Relaxed structures: Ni2Cu3

Films of Ni2Cu3 with (001) faces were cut to different thicknesses. Each has the bulk's composition, and bare surfaces. Indices refer to the conventional cell of the ordered crystal (C2/m). On the cubic axes of the simpler crystal in which Ni and Cu aren't told apart, (001) is of the type {210}. The in-plane lattice was held at the bulk's, and all atoms relaxed.

Ni2Cu3 (C2/m), relaxed in PBE (GPAW):
{"group": "C2/m", "cell": {"a": 7.961, "b": 3.595, "c": 5.639, "beta": 134.54}, "sites": [["Cu", "2b", 0, 0.5, 0], ["Cu", "4i", 0.0981, 0, 0.7981], ["Ni", "4i", 0.1979, 0.5, 0.5955]]}

The (001) surface of Ni2Cu3 (C2/m), 4.0 Å film, spin-polarized, relaxed in PBE (GPAW):
5
Lattice="4.3676 0.0002 0 -1.4801 3.2767 0 0 0 16.25" pbc="T T F"
Ni -0.044 1.953 6.679
Cu 2.142 0.968 7.26
Cu 2.867 3.268 8.125
Cu 0.704 2.291 8.99
Ni 2.89 1.305 9.571

The (001) surface of Ni2Cu3 (C2/m), 8.0 Å film, relaxed in PBE (GPAW):
10
Lattice="4.3676 0.0002 0 -1.4801 3.2767 0 0 0 20.2677" pbc="T T F"
Ni -0.008 1.969 6.66
Cu 2.169 0.98 7.266
Cu 2.85 3.26 8.097
Cu 0.691 2.285 8.945
Ni 2.881 1.301 9.749
Ni 0.684 0.309 10.519
Cu 1.394 2.602 11.323
Cu 3.603 1.628 12.171
Cu 1.396 0.631 13.002
Ni 2.094 2.918 13.608

The (001) surface of Ni2Cu3 (C2/m), 12.1 Å film, relaxed in PBE (GPAW):
15
Lattice="4.3676 0.0002 0 -1.4801 3.2767 0 0 0 24.2854" pbc="T T F"
Ni -0.012 1.967 6.657
Cu 2.167 0.979 7.265
Cu 2.849 3.26 8.091
Cu 0.694 2.286 8.942
Ni 2.885 1.303 9.749
Ni 0.693 0.313 10.514
Cu 1.408 2.609 11.33
Cu 3.586 1.62 12.143
Cu 1.397 0.631 12.955
Ni 2.112 2.926 13.771
Ni -0.08 1.936 14.536
Cu 2.111 0.954 15.343
Cu 2.843 3.257 16.194
Cu 0.638 2.261 17.021
Ni 2.817 1.273 17.629
